Crystal record: CuInHf2O6 (R3)

This crystal was derived from CuInSn2O6 (R3; itself made from CdSnO3 by substitution) by replacing Sn by Hf.

We optimised the atoms and lattice with plane-wave r2SCAN in VASP, keeping the symmetry. We then ran G0W0@PBEsol (VASP) on the result. For comparison we relaxed it with PBEsol (Quantum ESPRESSO).

Computing times, on virtual CPUs of a shared AMD EPYC server
Method | k-points | One run
r2SCAN (VASP) | 7×7×7 | not given
r2SCAN (GPAW) | 7×7×7 | 7.7 min on 8 CPUs
PBEsol (Quantum ESPRESSO) | 7×7×7 | not given
r2SCAN+rVV10 (VASP) | 7×7×7 | not given
TM (VASP) | 7×7×7 | not given
HSE06 (VASP) | 6×6×6 | not given
sX-LDA (VASP) | 4×4×4 | not given
G0W0@PBEsol (VASP) | 4×4×4 | not given
evGW0@r2SCAN (VASP) | 3×3×3 | not given
RPA@r2SCAN (VASP) | n/a | not given
One run is the wall time to compute the 10-atom cell from scratch, at fixed geometry with those k-points, plus any analysis of its bands, orbitals and charges, which differs between methods. HSE06 (VASP) takes its exact exchange from every second k-point along each axis. The RPA's time for a cell covers about twenty starts of its program, on the primitive cell and several k-meshes, which count as one run.

The G0W0@PBEsol gap is rough, as its basis and k-mesh aren't fully converged.

The crystal is trigonal (R3). Its primitive cell in POSCAR format:
CuInHf2O6
1.0
2.7043 -1.5613 4.8985
0 3.1226 4.8985
-2.7043 -1.5613 4.8985
O Cu In Hf
6 1 1 2
Direct
0.4412 0.027 0.7809
0.2331 0.5522 0.9255
0.9255 0.2331 0.5522
0.027 0.7809 0.4412
0.7809 0.4412 0.027
0.5522 0.9255 0.2331
0.4017 0.4017 0.4017
0.6409 0.6409 0.6409
0.1485 0.1485 0.1485
0.849 0.849 0.849

Method | Band gap (eV) | Formation energy (eV/atom) | Volume per atom (Å³) | Harmonic-mean electron mass (m_e)
r2SCAN | 1.38 | −2.751 | 12.41 | 0.480
G0W0@PBEsol | 2.33 | n/a | n/a | n/a
PBEsol | 1.10 | −2.502 | 12.31 | n/a

In r2SCAN the gap is indirect; the valence edge is mainly Cu d. The self-consistent evGW0@r2SCAN in the program VASP gives a band gap of 2.70 eV. sX-LDA typically makes a semiconductor's gap 0.5 eV too narrow. The hybrid sX-LDA in the program VASP disagrees on the band gap, giving 3.63 eV.

At 0 K, the machine-learned potential MACE-MPA-0 finds no imaginary vibration in a supercell of 80 atoms. The RPA's numerical error is about 5 meV per atom in a crystal with a clear gap and 15 in one without, or at times three times that, so it doesn't resolve smaller differences. In RPA@r2SCAN (VASP), at the r2SCAN geometry, this crystal's formation energy from the elements is −2.676 eV/atom.